Relaxed structures: Mo2SiGe3

Hydrostatic pressure was applied to Mo2SiGe3. The atoms and the lattice relaxed at each pressure.

Mo2SiGe3 (Pm), relaxed in PBE (VASP):
{"group": "Pm", "cell": {"a": 6.332, "b": 3.448, "c": 8.594, "beta": 90.09}, "sites": [["Ge", "1a", 0.3609, 0, 0.4594], ["Ge", "1a", 0.4354, 0, 0.8734], ["Ge", "1a", 0.869, 0, 0.0404], ["Ge", "1a", 0.9382, 0, 0.6346], ["Ge", "1b", 0.0581, 0.5, 0.3641], ["Ge", "1b", 0.635, 0.5, 0.5416], ["Mo", "1a", 0.2546, 0, 0.1676], ["Mo", "1a", 0.7433, 0, 0.3242], ["Mo", "1b", 0.2488, 0.5, 0.6754], ["Mo", "1b", 0.7533, 0.5, 0.8314], ["Si", "1b", 0.1391, 0.5, 0.9611], ["Si", "1b", 0.5643, 0.5, 0.1268]]}

Mo2SiGe3 (Pm), relaxed in PW91 (SIESTA):
{"group": "Pm", "cell": {"a": 6.365, "b": 3.463, "c": 8.63, "beta": 90.11}, "sites": [["Ge", "1a", 0.3612, 0, 0.4594], ["Ge", "1a", 0.4354, 0, 0.8727], ["Ge", "1a", 0.8696, 0, 0.0406], ["Ge", "1a", 0.9377, 0, 0.6348], ["Ge", "1b", 0.0582, 0.5, 0.3639], ["Ge", "1b", 0.6347, 0.5, 0.5417], ["Mo", "1a", 0.2552, 0, 0.1675], ["Mo", "1a", 0.7436, 0, 0.3245], ["Mo", "1b", 0.2481, 0.5, 0.6751], ["Mo", "1b", 0.7527, 0.5, 0.8316], ["Si", "1b", 0.1391, 0.5, 0.961], ["Si", "1b", 0.5644, 0.5, 0.1272]]}

Mo2SiGe3 (Pm), at 5 GPa, relaxed in r2SCAN (VASP):
{"group": "Pm", "cell": {"a": 6.217, "b": 3.396, "c": 8.472, "beta": 90.14}, "sites": [["Ge", "1a", 0.3622, 0, 0.4602], ["Ge", "1a", 0.4333, 0, 0.8748], ["Ge", "1a", 0.8696, 0, 0.0397], ["Ge", "1a", 0.9351, 0, 0.6316], ["Ge", "1b", 0.0612, 0.5, 0.3674], ["Ge", "1b", 0.634, 0.5, 0.5407], ["Mo", "1a", 0.2546, 0, 0.1688], ["Mo", "1a", 0.7449, 0, 0.3244], ["Mo", "1b", 0.248, 0.5, 0.6752], ["Mo", "1b", 0.7523, 0.5, 0.8306], ["Si", "1b", 0.1386, 0.5, 0.9618], ["Si", "1b", 0.5662, 0.5, 0.1248]]}

Mo2SiGe3 (Pm), at 5 GPa, relaxed in PBEsol (GPAW):
{"group": "Pm", "cell": {"a": 6.196, "b": 3.375, "c": 8.444, "beta": 90.11}, "sites": [["Ge", "1a", 0.3613, 0, 0.4594], ["Ge", "1a", 0.4355, 0, 0.8736], ["Ge", "1a", 0.8685, 0, 0.0406], ["Ge", "1a", 0.9375, 0, 0.6328], ["Ge", "1b", 0.059, 0.5, 0.3659], ["Ge", "1b", 0.635, 0.5, 0.5416], ["Mo", "1a", 0.2537, 0, 0.1691], ["Mo", "1a", 0.744, 0, 0.3244], ["Mo", "1b", 0.2492, 0.5, 0.6752], ["Mo", "1b", 0.7531, 0.5, 0.8303], ["Si", "1b", 0.139, 0.5, 0.9609], ["Si", "1b", 0.5643, 0.5, 0.1261]]}

Mo2SiGe3 (Pm), at 5 GPa, relaxed in PBE (VASP):
{"group": "Pm", "cell": {"a": 6.269, "b": 3.413, "c": 8.525, "beta": 90.1}, "sites": [["Ge", "1a", 0.3607, 0, 0.4594], ["Ge", "1a", 0.4354, 0, 0.8737], ["Ge", "1a", 0.8691, 0, 0.0405], ["Ge", "1a", 0.9378, 0, 0.6337], ["Ge", "1b", 0.0583, 0.5, 0.3647], ["Ge", "1b", 0.6349, 0.5, 0.5417], ["Mo", "1a", 0.2547, 0, 0.1681], ["Mo", "1a", 0.7433, 0, 0.3241], ["Mo", "1b", 0.2487, 0.5, 0.6756], ["Mo", "1b", 0.7533, 0.5, 0.831], ["Si", "1b", 0.1393, 0.5, 0.9611], ["Si", "1b", 0.5645, 0.5, 0.1263]]}

Mo2SiGe3 (Pm), at 5 GPa, relaxed in PW91 (SIESTA):
{"group": "Pm", "cell": {"a": 6.301, "b": 3.424, "c": 8.56, "beta": 90.1}, "sites": [["Ge", "1a", 0.3608, 0, 0.4593], ["Ge", "1a", 0.4353, 0, 0.8733], ["Ge", "1a", 0.8692, 0, 0.0408], ["Ge", "1a", 0.9374, 0, 0.634], ["Ge", "1b", 0.0589, 0.5, 0.3645], ["Ge", "1b", 0.635, 0.5, 0.5419], ["Mo", "1a", 0.2552, 0, 0.168], ["Mo", "1a", 0.7438, 0, 0.3244], ["Mo", "1b", 0.2482, 0.5, 0.6753], ["Mo", "1b", 0.7527, 0.5, 0.8312], ["Si", "1b", 0.1389, 0.5, 0.9609], ["Si", "1b", 0.5647, 0.5, 0.1267]]}

Mo2SiGe3 (Pm), at 10 GPa, relaxed in r2SCAN (VASP):
{"group": "Pm", "cell": {"a": 6.164, "b": 3.368, "c": 8.417, "beta": 90.15}, "sites": [["Ge", "1a", 0.362, 0, 0.4604], ["Ge", "1a", 0.4334, 0, 0.8751], ["Ge", "1a", 0.8696, 0, 0.0398], ["Ge", "1a", 0.9349, 0, 0.631], ["Ge", "1b", 0.0613, 0.5, 0.3677], ["Ge", "1b", 0.634, 0.5, 0.5407], ["Mo", "1a", 0.2546, 0, 0.1693], ["Mo", "1a", 0.7448, 0, 0.3241], ["Mo", "1b", 0.248, 0.5, 0.6755], ["Mo", "1b", 0.7523, 0.5, 0.8302], ["Si", "1b", 0.1388, 0.5, 0.9618], ["Si", "1b", 0.5662, 0.5, 0.1244]]}

Mo2SiGe3 (Pm), at 10 GPa, relaxed in PBEsol (GPAW):
{"group": "Pm", "cell": {"a": 6.145, "b": 3.347, "c": 8.388, "beta": 90.12}, "sites": [["Ge", "1a", 0.3612, 0, 0.4594], ["Ge", "1a", 0.4355, 0, 0.8739], ["Ge", "1a", 0.8686, 0, 0.0407], ["Ge", "1a", 0.9373, 0, 0.6321], ["Ge", "1b", 0.0591, 0.5, 0.3663], ["Ge", "1b", 0.6349, 0.5, 0.5417], ["Mo", "1a", 0.2537, 0, 0.1695], ["Mo", "1a", 0.7439, 0, 0.3243], ["Mo", "1b", 0.2492, 0.5, 0.6755], ["Mo", "1b", 0.7531, 0.5, 0.83], ["Si", "1b", 0.1392, 0.5, 0.9609], ["Si", "1b", 0.5644, 0.5, 0.1257]]}

Mo2SiGe3 (Pm), at 10 GPa, relaxed in PBE (VASP):
{"group": "Pm", "cell": {"a": 6.213, "b": 3.383, "c": 8.465, "beta": 90.12}, "sites": [["Ge", "1a", 0.3606, 0, 0.4595], ["Ge", "1a", 0.4355, 0, 0.874], ["Ge", "1a", 0.8691, 0, 0.0406], ["Ge", "1a", 0.9375, 0, 0.633], ["Ge", "1b", 0.0585, 0.5, 0.3651], ["Ge", "1b", 0.6348, 0.5, 0.5418], ["Mo", "1a", 0.2547, 0, 0.1685], ["Mo", "1a", 0.7433, 0, 0.3239], ["Mo", "1b", 0.2488, 0.5, 0.6759], ["Mo", "1b", 0.7533, 0.5, 0.8307], ["Si", "1b", 0.1394, 0.5, 0.9611], ["Si", "1b", 0.5645, 0.5, 0.1259]]}

Mo2SiGe3 (Pm), at 10 GPa, relaxed in PW91 (SIESTA):
{"group": "Pm", "cell": {"a": 6.242, "b": 3.395, "c": 8.495, "beta": 90.13}, "sites": [["Ge", "1a", 0.3609, 0, 0.4594], ["Ge", "1a", 0.4354, 0, 0.8739], ["Ge", "1a", 0.8696, 0, 0.0406], ["Ge", "1a", 0.937, 0, 0.6329], ["Ge", "1b", 0.0588, 0.5, 0.365], ["Ge", "1b", 0.6344, 0.5, 0.5418], ["Mo", "1a", 0.2552, 0, 0.1685], ["Mo", "1a", 0.744, 0, 0.3242], ["Mo", "1b", 0.2481, 0.5, 0.6757], ["Mo", "1b", 0.7526, 0.5, 0.8309], ["Si", "1b", 0.1392, 0.5, 0.961], ["Si", "1b", 0.5648, 0.5, 0.1261]]}

Mo2SiGe3 (Pm), at 15 GPa, relaxed in r2SCAN (VASP):
{"group": "Pm", "cell": {"a": 6.116, "b": 3.342, "c": 8.368, "beta": 90.16}, "sites": [["Ge", "1a", 0.3619, 0, 0.4604], ["Ge", "1a", 0.4335, 0, 0.8754], ["Ge", "1a", 0.8694, 0, 0.0398], ["Ge", "1a", 0.9348, 0, 0.6305], ["Ge", "1b", 0.0614, 0.5, 0.368], ["Ge", "1b", 0.6341, 0.5, 0.5406], ["Mo", "1a", 0.2546, 0, 0.1697], ["Mo", "1a", 0.7448, 0, 0.3239], ["Mo", "1b", 0.248, 0.5, 0.6758], ["Mo", "1b", 0.7523, 0.5, 0.8299], ["Si", "1b", 0.1389, 0.5, 0.9619], ["Si", "1b", 0.5661, 0.5, 0.124]]}

Mo2SiGe3 (Pm), at 15 GPa, relaxed in PBEsol (GPAW):
{"group": "Pm", "cell": {"a": 6.099, "b": 3.322, "c": 8.338, "beta": 90.13}, "sites": [["Ge", "1a", 0.361, 0, 0.4594], ["Ge", "1a", 0.4356, 0, 0.8741], ["Ge", "1a", 0.8686, 0, 0.0408], ["Ge", "1a", 0.9371, 0, 0.6316], ["Ge", "1b", 0.0593, 0.5, 0.3666], ["Ge", "1b", 0.6349, 0.5, 0.5417], ["Mo", "1a", 0.2537, 0, 0.1698], ["Mo", "1a", 0.7438, 0, 0.3241], ["Mo", "1b", 0.2491, 0.5, 0.6757], ["Mo", "1b", 0.7532, 0.5, 0.8298], ["Si", "1b", 0.1394, 0.5, 0.9609], ["Si", "1b", 0.5644, 0.5, 0.1254]]}

Mo2SiGe3 (Pm), at 15 GPa, relaxed in PBE (VASP):
{"group": "Pm", "cell": {"a": 6.164, "b": 3.356, "c": 8.411, "beta": 90.13}, "sites": [["Ge", "1a", 0.3605, 0, 0.4595], ["Ge", "1a", 0.4355, 0, 0.8743], ["Ge", "1a", 0.8692, 0, 0.0407], ["Ge", "1a", 0.9372, 0, 0.6323], ["Ge", "1b", 0.0586, 0.5, 0.3655], ["Ge", "1b", 0.6347, 0.5, 0.5418], ["Mo", "1a", 0.2547, 0, 0.1689], ["Mo", "1a", 0.7432, 0, 0.3238], ["Mo", "1b", 0.2487, 0.5, 0.6761], ["Mo", "1b", 0.7534, 0.5, 0.8304], ["Si", "1b", 0.1395, 0.5, 0.9612], ["Si", "1b", 0.5646, 0.5, 0.1255]]}

Mo2SiGe3 (Pm), at 15 GPa, relaxed in PW91 (SIESTA):
{"group": "Pm", "cell": {"a": 6.19, "b": 3.364, "c": 8.442, "beta": 90.14}, "sites": [["Ge", "1a", 0.3608, 0, 0.4593], ["Ge", "1a", 0.4354, 0, 0.8739], ["Ge", "1a", 0.8695, 0, 0.0409], ["Ge", "1a", 0.9365, 0, 0.6325], ["Ge", "1b", 0.0591, 0.5, 0.3655], ["Ge", "1b", 0.6345, 0.5, 0.5421], ["Mo", "1a", 0.2552, 0, 0.1687], ["Mo", "1a", 0.7437, 0, 0.324], ["Mo", "1b", 0.2482, 0.5, 0.6759], ["Mo", "1b", 0.7528, 0.5, 0.8306], ["Si", "1b", 0.1393, 0.5, 0.961], ["Si", "1b", 0.5649, 0.5, 0.1256]]}
